Relaxed structures: La2CoO4

In La2CoO4, the spins of the Co atoms were started parallel, alternating in sign from one plane of Co to the next, or absent. The atoms, the lattice and the sizes of the moments relaxed in each state.

La2CoO4 (Cmce), spins ferromagnetic, relaxed in PBEsol (VASP):
{"group": "Cmce", "cell": {"a": 5.3, "b": 12.658, "c": 5.393}, "sites": [["Co", "4a", 0, 0, 0], ["La", "8f", 0, 0.1372, 0.5086], ["O", "8e", 0.25, 0.0109, 0.25], ["O", "8f", 0, 0.1783, 0.9663]]}

La2CoO4 (Cmce), spins alternating (001) planes, relaxed in PBEsol (VASP):
{"group": "Cmce", "cell": {"a": 5.273, "b": 12.759, "c": 5.363}, "sites": [["Co", "4a", 0, 0, 0], ["La", "8f", 0, 0.1377, 0.4916], ["O", "8e", 0.25, 0.015, 0.75], ["O", "8f", 0, 0.1786, 0.035]]}

La2CoO4 (started in Cmce), no spin, relaxed in PBEsol (VASP):
{"group": "I4/mmm", "cell": {"a": 3.808, "c": 12.226}, "sites": [["Co", "2a", 0, 0, 0], ["La", "4e", 0, 0, 0.3638], ["O", "4c", 0, 0.5, 0], ["O", "4e", 0, 0, 0.1704]]}
